Relaxed structures: MgTi2Nb

In MgTi2Nb, one Ti atom in 16 was replaced by V, Zr or Hf. All runs used one cell of 32 atoms, in which the atoms and the lattice relaxed.

MgTi2Nb (P4/mmm), relaxed in r2SCAN:
{"group": "P4/mmm", "cell": {"a": 3.31, "c": 6.801}, "sites": [["Mg", "1a", 0, 0, 0], ["Nb", "1b", 0, 0, 0.5], ["Ti", "2h", 0.5, 0.5, 0.2825]]}

MgTi2Nb (P4/mmm), relaxed in PBEsol:
{"group": "P4/mmm", "cell": {"a": 3.295, "c": 6.649}, "sites": [["Mg", "1a", 0, 0, 0], ["Nb", "1b", 0, 0, 0.5], ["Ti", "2h", 0.5, 0.5, 0.2829]]}

V substituting for Ti in MgTi2Nb (P4/mmm), 1 in 16, relaxed in r2SCAN:
{"group": "I4mm", "cell": {"a": 9.357, "c": 13.513}, "sites": [["Mg", "8d", 0, 0.2446, 0.0026], ["Mg", "8d", 0, 0.2498, 0.4995], ["Nb", "8d", 0, 0.2454, 0.2466], ["Nb", "8d", 0, 0.2508, 0.7505], ["Ti", "2a", 0, 0, 0.3591], ["Ti", "2a", 0, 0, 0.6415], ["Ti", "2a", 0, 0, 0.858], ["Ti", "4b", 0, 0.5, 0.1386], ["Ti", "4b", 0, 0.5, 0.3588], ["Ti", "8c", 0.248, 0.248, 0.6409], ["Ti", "8c", 0.2498, 0.2498, 0.359], ["V", "2a", 0, 0, 0.1501]]}

V substituting for Ti in MgTi2Nb (P4/mmm), 1 in 16, relaxed in PBEsol:
{"group": "I4mm", "cell": {"a": 9.299, "c": 13.266}, "sites": [["Mg", "8d", 0, 0.2448, 0.0023], ["Mg", "8d", 0, 0.2499, 0.4996], ["Nb", "8d", 0, 0.2464, 0.2473], ["Nb", "8d", 0, 0.2504, 0.7502], ["Ti", "2a", 0, 0, 0.3586], ["Ti", "2a", 0, 0, 0.6413], ["Ti", "2a", 0, 0, 0.8578], ["Ti", "4b", 0, 0.5, 0.1393], ["Ti", "4b", 0, 0.5, 0.3588], ["Ti", "8c", 0.2489, 0.2489, 0.641], ["Ti", "8c", 0.2498, 0.2498, 0.3588], ["V", "2a", 0, 0, 0.1496]]}

Zr substituting for Ti in MgTi2Nb (P4/mmm), 1 in 16, relaxed in r2SCAN:
{"group": "I4mm", "cell": {"a": 9.397, "c": 13.633}, "sites": [["Mg", "8d", 0, 0.2495, 0.5], ["Mg", "8d", 0, 0.2582, 0.9973], ["Nb", "8d", 0, 0.2492, 0.7503], ["Nb", "8d", 0, 0.2533, 0.2523], ["Ti", "2a", 0, 0, 0.359], ["Ti", "2a", 0, 0, 0.6419], ["Ti", "2a", 0, 0, 0.8611], ["Ti", "4b", 0, 0.5, 0.1425], ["Ti", "4b", 0, 0.5, 0.3572], ["Ti", "8c", 0.2493, 0.2493, 0.8593], ["Ti", "8c", 0.2497, 0.2497, 0.6423], ["Zr", "2a", 0, 0, 0.1324]]}

Zr substituting for Ti in MgTi2Nb (P4/mmm), 1 in 16, relaxed in PBEsol:
{"group": "I4mm", "cell": {"a": 9.353, "c": 13.325}, "sites": [["Mg", "8d", 0, 0.2496, 0.5002], ["Mg", "8d", 0, 0.2579, 0.9974], ["Nb", "8d", 0, 0.2492, 0.7504], ["Nb", "8d", 0, 0.253, 0.252], ["Ti", "2a", 0, 0, 0.3587], ["Ti", "2a", 0, 0, 0.6423], ["Ti", "2a", 0, 0, 0.861], ["Ti", "4b", 0, 0.5, 0.1425], ["Ti", "4b", 0, 0.5, 0.3572], ["Ti", "8c", 0.2495, 0.2495, 0.8591], ["Ti", "8c", 0.2496, 0.2496, 0.6425], ["Zr", "2a", 0, 0, 0.1323]]}

Hf substituting for Ti in MgTi2Nb (P4/mmm), 1 in 16, relaxed in r2SCAN:
{"group": "I4mm", "cell": {"a": 9.391, "c": 13.636}, "sites": [["Hf", "2a", 0, 0, 0.1336], ["Mg", "8d", 0, 0.2498, 0.5002], ["Mg", "8d", 0, 0.2566, 0.9975], ["Nb", "8d", 0, 0.2494, 0.7494], ["Nb", "8d", 0, 0.253, 0.2529], ["Ti", "2a", 0, 0, 0.3587], ["Ti", "2a", 0, 0, 0.6418], ["Ti", "2a", 0, 0, 0.8606], ["Ti", "4b", 0, 0.5, 0.1425], ["Ti", "4b", 0, 0.5, 0.3577], ["Ti", "8c", 0.2489, 0.2489, 0.1421], ["Ti", "8c", 0.2491, 0.2491, 0.8591]]}

Hf substituting for Ti in MgTi2Nb (P4/mmm), 1 in 16, relaxed in PBEsol:
{"group": "I4mm", "cell": {"a": 9.345, "c": 13.336}, "sites": [["Hf", "2a", 0, 0, 0.1332], ["Mg", "8d", 0, 0.2496, 0.5003], ["Mg", "8d", 0, 0.2568, 0.9975], ["Nb", "8d", 0, 0.2496, 0.7499], ["Nb", "8d", 0, 0.2527, 0.2524], ["Ti", "2a", 0, 0, 0.3584], ["Ti", "2a", 0, 0, 0.6424], ["Ti", "2a", 0, 0, 0.8606], ["Ti", "4b", 0, 0.5, 0.1426], ["Ti", "4b", 0, 0.5, 0.3576], ["Ti", "8c", 0.2493, 0.2493, 0.859], ["Ti", "8c", 0.2494, 0.2494, 0.1423]]}
